Computed properties of SrHOI (C2/m)

SrHOI was built from SrHOBr (C2/m) by replacing Br by I.

VASP relaxed the cell in r2SCAN, with PBE PAW potentials (H, O, Sr_sv, I), a 520 eV cutoff, Gaussian smearing of 0.02 eV. A copy was also relaxed with PBEsol (VASP) and the machine-learned potential SevenNet-l3i5.

Computing times, on virtual CPUs of a shared Intel Xeon server
Method | k-points | One run
r2SCAN (VASP) | 7×7×4 | not given
PBEsol (VASP) | 7×7×4 | not given
TASK (VASP) | 7×7×4 | not given
r2SCAN (VASP, second run) | 7×7×4 | not given
PBE0-1/3 (VASP) | 4×4×2 | not given
HSE06 (Quantum ESPRESSO) | 4×4×2 | 12 min on 16 CPUs
HSE06+BSE (VASP) | 6×6×4 | not given
SevenNet-l3i5 | n/a | under 1 s on 1 CPU
One run is the wall time to compute the 8-atom cell from scratch, at fixed geometry with those k-points, plus any analysis of its bands, orbitals and charges, which differs between methods. The time of a method with +BSE in its name includes its semilocal bands and screening, but not the run whose gap it borrows.

Spin-orbit coupling is left out of the properties listed below, though the crystal holds I. The formation energy's elemental references include the I2 molecule.

{"space_group": "C2/m (No. 12)", "abc_angstrom": [12.153, 4.411, 7.548], "angles": [90, 108.38, 90], "sites": [["H", "4i", 0.578, 0, 0.3841], ["O", "4i", 0.3402, 0, 0.6034], ["I", "4i", 0.1004, 0, 0.8053], ["Sr", "4i", 0.202, 0, 0.2816]]}

Method | Band gap (eV) | Formation energy (eV/atom) | Volume per atom (Å³) | Mean static permittivity
r2SCAN | 4.52 | −2.109 | 24.00 | n/a
PBEsol | 3.84 | −1.984 | 23.12 | 7.5
SevenNet-l3i5 | n/a | −1.903 | 24.69 | n/a

In r2SCAN the gap is nearly direct; the valence edge is mainly I p; the conduction edge is mainly I s and Sr s. TASK in the program VASP disagrees on the band gap, giving 6.66 eV. PBE0-1/3 typically makes a semiconductor's gap 1.1 eV too wide. The hybrid PBE0-1/3 in the program VASP disagrees on the band gap, giving 6.19 eV. Excitons were added by the Bethe-Salpeter equation (HSE06+BSE, in VASP), on PBEsol bands moved rigidly to the gap of HSE06. The equation's k-mesh and limited bands can put its refractive index 5% off, or 10% near the absorption edge. HSE06's gap is often 1 to 3 eV too narrow in a wide-gap crystal, and about 1 eV in a thin film, which puts the excitons too low by as much, and an index up to 15% too high. In HSE06+BSE, the mean refractive index at 589 nm is 2.01.

A sample of this composition has been made, with a cell that fits Pnma (Peter et al., 1996).

At 0 K, PBEsol finds no imaginary vibration at the zone centre.